Relaxed structures: IrCo3Ni

In IrCo3Ni, every Ir atom was replaced by Fe, Ru or Rh. Each began in the structure of IrCo3Ni, and the atoms and the lattice relaxed within its symmetry.

RhCo3Ni (Imm2), spin-polarized, relaxed in PBEsol:
{"group": "Imm2", "cell": {"a": 2.532, "b": 3.496, "c": 12.537}, "sites": [["Co", "2a", 0, 0, 0.0077], ["Co", "2a", 0, 0, 0.6021], ["Co", "2a", 0, 0, 0.7937], ["Ni", "2a", 0, 0, 0.1974], ["Rh", "2a", 0, 0, 0.3991]]}

FeCo3Ni (Pmm2), held on the lattice of IrCo3Ni, spin-polarized, relaxed in PBEsol:
{"group": "Pmm2", "cell": {"a": 2.553, "b": 3.507, "c": 12.483}, "sites": [["Co", "1a", 0, 0, 0.0014], ["Co", "1a", 0, 0, 0.6003], ["Co", "1a", 0, 0, 0.7964], ["Co", "1d", 0.5, 0.5, 0.0989], ["Co", "1d", 0.5, 0.5, 0.2987], ["Co", "1d", 0.5, 0.5, 0.5054], ["Fe", "1a", 0, 0, 0.399], ["Fe", "1d", 0.5, 0.5, 0.9008], ["Ni", "1a", 0, 0, 0.1989], ["Ni", "1d", 0.5, 0.5, 0.7002]]}
